Crystal record: La2CrO4 (I4/mmm)

The starting structure is that of La2NiO4 (I4/mmm), with Ni replaced by Cr.

VASP relaxed the cell in PBE, with PBE PAW potentials (O, Cr_pv, La), a 520 eV cutoff, Gaussian smearing of 0.1 eV. A copy was also relaxed with the machine-learned potential SevenNet-l3i5.

Computing times, on virtual CPUs of a shared server
Method | k-points | One run
PBE (VASP) | 10×10×10 | 3.1 min on 6 CPUs
SevenNet-l3i5 | n/a | under 1 s on 1 CPU
One run is the wall time to compute the 7-atom cell from scratch, at fixed geometry with those k-points, plus any analysis of its bands, orbitals and charges, which differs between methods.

A machine-learned potential finds that this structure, once disturbed, distorts and gains at least 45 meV per atom. The density of states is a broadened average over interpolated bands, and can be 20% or more from the value at the Fermi level itself. PBE often misses the gap of magnetic compounds like this one. The spins were started parallel, and another order may lie lower.

The crystal is tetragonal (I4/mmm). Its primitive cell in POSCAR format:
La2CrO4
1.0
-3.8999 0 0
0 3.8999 0
1.9499 -1.9499 -6.2106
O Cr La
4 1 2
Direct
0.8318 0.8318 0.6636
0.1682 0.1682 0.3364
0.5 0 0
0 0.5 0
0 0 0
0.6421 0.6421 0.2843
0.3579 0.3579 0.7157

At 0 K, SevenNet-l3i5 finds it unstable, with imaginary vibration at the zone centre (down to 102i cm⁻¹).

Property | PBE | SevenNet-l3i5
Formation energy (eV/atom) | −2.788 | n/a
Spin moment per atom (μB) | 0.35 | n/a
Volume per atom (Å³) | 13.49 | 14.50
Density of states at E_F (states/eV per atom) | 0.40 | n/a

It has no band gap in PBE. In Quantum ESPRESSO, PBE gives a spin moment per atom of 0.40 μB.